Triclinic Rb2K2Ag2AsP from first principles

Rb2K2Ag2AsP was built from RbKAgP (P21/m) by replacing 50% of the P by As in an ordered pattern, then rearranging the As and P atoms into a pattern of space group P1.

Method
The geometry is from r2SCAN (VASP, 450 eV cutoff). Single-point runs followed with the hybrid HSE06 (VASP).

Computing times, on virtual CPUs of a shared Intel Xeon server
Method | k-points | One run
r2SCAN (VASP) | 3×3×2 | not given
r2SCAN (GPAW) | 3×3×2 | 42 min on 8 CPUs
mBJ (VASP) | 3×3×2 | not given
TASK (GPAW) | 3×3×2 | 43 min on 8 CPUs
Hartree-Fock (VASP) | 2×1×1 | not given
HSE06 (VASP) | 2×1×1 | not given
One run is the wall time to compute the 24-atom cell from scratch, at fixed geometry with those k-points, plus any analysis of its bands, orbitals and charges, which differs between methods.

The HSE06 k-mesh misses a band edge, which was reached by a step of 0.09 eV along the r2SCAN bands. The formation energy's elemental references include orthorhombic P.

Structure
The crystal is triclinic, P1 (No. 1), with a = 8.737 Å, b = 8.959 Å, c = 9.970 Å, α = 87.8°, β = 85.2°, γ = 70.5°. Its sites are As (0.676, 0.651, 0.918), (0.346, 0.322, 0.583), (0.990, 0.014, 0.750); P (0.015, 0.989, 0.248), (0.654, 0.679, 0.418), (0.317, 0.342, 0.086); K (0.371, 0.695, 0.183), (0.041, 0.362, 0.851), (0.708, 0.028, 0.512), (0.961, 0.636, 0.156), (0.625, 0.303, 0.821), (0.295, 0.969, 0.484); Rb (0.715, 0.357, 0.177), (0.383, 0.026, 0.843), (0.048, 0.694, 0.507), (0.617, 0.973, 0.161), (0.283, 0.638, 0.828), (0.950, 0.308, 0.491); Ag (0.502, 0.505, 0.497), (0.166, 0.166, 0.168), (0.833, 0.832, 0.834), (0.666, 0.668, 0.663), (0.332, 0.335, 0.329), (0.000, 0.998, 0.005).

Properties
Property | Method and value
Band gap (eV) | r2SCAN gives 1.46, HSE06 gives 1.88
Formation energy (eV/atom) | r2SCAN gives −0.457
Volume per atom (Å³) | r2SCAN gives 30.54
Harmonic-mean electron mass (m_e) | r2SCAN gives 0.414

In r2SCAN the gap is nearly direct in this ordered cell; the valence edge is mainly As p, P p and Ag d; the conduction edge is mainly Ag p. Hartree-Fock typically makes a semiconductor's gap 5.9 eV too wide. Hartree-Fock in the program VASP disagrees on the band gap, giving 7.01 eV.

Stability
At 0 K, the machine-learned potential MACE-MPA-0 finds no imaginary vibration at the zone centre.